RbKNaSb (P-3m1)

The starting structure is a calculated one from the Open Quantum Materials Database.

Our DFT code relaxed the cell in HSE06, with our DFT code's soft PAW datasets, plane waves to 420 eV, Gaussian smearing of 0.02 eV. That geometry also served for the hybrid DSH+SOC (our DFT code) and PBEsol+D3+SOC (GPAW). A copy was also relaxed with r2SCAN (our DFT code).

Computing times, on virtual CPUs of a shared Intel Xeon server
Method | k-points | One run
HSE06 (our DFT code) | 5×5×2 | 70 s on 2 CPUs
r2SCAN (our DFT code) | 5×5×2 | 47 s on 1 CPU
PBEsol+D3+SOC (GPAW) | 5×5×2 | not given
SCAN (VASP) | 5×5×2 | not given
TASK (VASP) | 5×5×2 | not given
DSH+SOC (our DFT code) | 3×3×1 | 2.6 min on 2 CPUs
One run is the wall time to compute the 8-atom cell from scratch, at fixed geometry with those k-points, plus any analysis of its bands, orbitals and charges, which differs between methods. One run of DSH+SOC (our DFT code) leaves out the run for its permittivity.

DSH is the doubly screened hybrid on PBE, with full exact exchange at short range, a share 1/ε∞ at long range, and a range that follows from the valence electrons' density. By the cell's electronic permittivity in r2SCAN, 1/ε∞ is 16.6%.

{"space_group": "P-3m1 (No. 164)", "abc_angstrom": [5.674, 5.674, 11.405], "angles": [90, 90, 120], "sites": [["Na", "2c", 0, 0, 0.265], ["K", "2d", 0.3333, 0.6667, 0.4167], ["Rb", "2d", 0.3333, 0.6667, 0.0905], ["Sb", "2d", 0.6667, 0.3333, 0.2593]]}

Property | Method and value
Band gap (eV) | HSE06 gives 0.87, r2SCAN gives 0.78, DSH+SOC gives 1.14, PBEsol+D3+SOC gives 0.15
Formation energy (eV/atom) | HSE06 gives −0.487, r2SCAN gives −0.570
Volume per atom (Å³) | HSE06 gives 39.74, r2SCAN gives 39.49
Bulk modulus (GPa) | HSE06 gives 14, r2SCAN gives 15
Harmonic-mean electron mass (m_e) | r2SCAN gives 0.158
Harmonic-mean hole mass (m_e) | r2SCAN gives 0.78
Shear modulus (GPa) | HSE06 gives 9, r2SCAN gives 10
Debye temperature from elasticity (K) | HSE06 gives 176, r2SCAN gives 178

In HSE06 the gap is direct. TASK in the program VASP disagrees on the band gap, giving 2.07 eV. Local-orbital LDA in the program CP2K disagrees on the volume per atom, giving 36.33 Å³.

At 0 K, PBEsol in our DFT code finds no imaginary vibration at the zone centre.